Relaxed structures: TaN

In TaN, a fraction x of the Ta atoms was replaced by Nb. Every composition used one cell of 6 atoms with 3 of these sites, and the atoms and the lattice relaxed.

TaNb2N3 (R32), relaxed in PBE:
{"group": "R32", "cell": {"a": 5.123, "c": 8.664}, "sites": [["N", "9d", 0, 0.6635, 0], ["Nb", "6c", 0, 0, 0.166], ["Ta", "3b", 0, 0, 0.5]]}
